Relaxed structures: CSi7

Biaxial strain was applied to CSi7 in the (0001) plane. Positive strain is tensile. The atoms and the rest of the lattice relaxed, so that the only stress is the imposed one.

CSi7 (R3), -0.8% biaxial strain in the (0001) plane, relaxed in PBEsol (VASP):
{"group": "R3", "cell": {"a": 8.681, "c": 5.656}, "sites": [["C", "3a", 0, 0, 0.6895], ["Si", "3a", 0, 0, 0.3533], ["Si", "9b", 0.0074, 0.7792, 0.7407], ["Si", "9b", 0.1036, 0.3953, 0.9117]]}

CSi7 (R3), +0.8% biaxial strain in the (0001) plane, relaxed in PBEsol (VASP):
{"group": "R3", "cell": {"a": 8.821, "c": 5.605}, "sites": [["C", "3a", 0, 0, 0.6895], ["Si", "3a", 0, 0, 0.3495], ["Si", "9b", 0.0115, 0.7826, 0.7403], ["Si", "9b", 0.105, 0.3951, 0.9133]]}

CSi7 (R3), +1.6% biaxial strain in the (0001) plane, relaxed in PBEsol (VASP):
{"group": "R3", "cell": {"a": 8.891, "c": 5.58}, "sites": [["C", "3a", 0, 0, 0.6896], ["Si", "3a", 0, 0, 0.3478], ["Si", "9b", 0.0132, 0.784, 0.74], ["Si", "9b", 0.1057, 0.3949, 0.9142]]}

CSi7 (R3), +1.6% biaxial strain in the (0001) plane, other dimensions held, relaxed in PBEsol (VASP):
{"group": "R3", "cell": {"a": 8.891, "c": 5.631}, "sites": [["C", "3a", 0, 0, 0.6878], ["Si", "3a", 0, 0, 0.3487], ["Si", "9b", 0.0138, 0.7842, 0.7401], ["Si", "9b", 0.105, 0.395, 0.9144]]}
